Computed properties of Ta2W3IrAl2 (P4mm)

Ta2W3IrAl2 was modelled from Ta2Ru3IrAl2 (P4mm; itself made from RuAl by substitution) by replacing Ru by W.

Method
We optimised the atoms and lattice with plane-wave r2SCAN in our DFT code, keeping the symmetry. We then ran the hybrid HSE06 (our DFT code) on the result. For comparison we relaxed it with PBEsol (our DFT code) and the machine-learned potential MACE-MPA-0.

Computing times, on virtual CPUs of a shared AMD EPYC server
Method | k-points | One run
r2SCAN (our DFT code) | 13×13×3 | 71 s on 1 CPU
r2SCAN (GPAW) | 13×13×3 | not given
PBEsol (our DFT code) | 13×13×3 | 53 s on 1 CPU
rSCAN (VASP) | 13×13×3 | not given
HSE06 (our DFT code) | 11×11×3 | 55 s on 6 CPUs
HISS (our DFT code) | 11×11×3 | 57 s on 6 CPUs
MACE-MPA-0 | n/a | under 1 s on 1 CPU
One run is the wall time to compute the 8-atom cell from scratch, at fixed geometry with those k-points, plus any analysis of its bands, orbitals and charges, which differs between methods.

HSE06 tends to make a metal's bands too wide and its moments too large, so a GGA is often nearer to measurement. The density of states is a broadened average over interpolated bands, and can be 20% or more from the value at the Fermi level itself.

Structure
The crystal is tetragonal (P4mm). Its primitive cell in fractional coordinates:
a, b, c = 3.294, 3.294, 11.707 Å; α, β, γ = 90°, 90°, 90°
Al 0 0 0.0001
Al 0 0 0.5004
W 0.5 0.5 0.1158
W 0.5 0.5 0.6233
W 0.5 0.5 0.8829
Ta 0 0 0.2489
Ta 0 0 0.7508
Ir 0.5 0.5 0.3778

Properties
Property | Method and value
Formation energy (eV/atom) | r2SCAN gives −0.145, PBEsol gives −0.110, MACE-MPA-0 gives −0.164
Volume per atom (Å³) | r2SCAN gives 15.88, PBEsol gives 15.68, MACE-MPA-0 gives 15.76
Bulk modulus (GPa) | PBEsol gives 238, MACE-MPA-0 gives 236
Density of states at E_F (states/eV per atom) | r2SCAN gives 0.58, HSE06 gives 0.42, PBEsol gives 0.65
Shear modulus (GPa) | PBEsol gives 71, MACE-MPA-0 gives 71
Highest phonon at Γ (cm⁻¹) | PBEsol gives 348, MACE-MPA-0 gives 283

It has no band gap in r2SCAN. It has none in HSE06 or HISS either.

Stability
At 0 K, PBEsol finds an imaginary vibration in a supercell of 256 atoms, which may only come from too few k-points.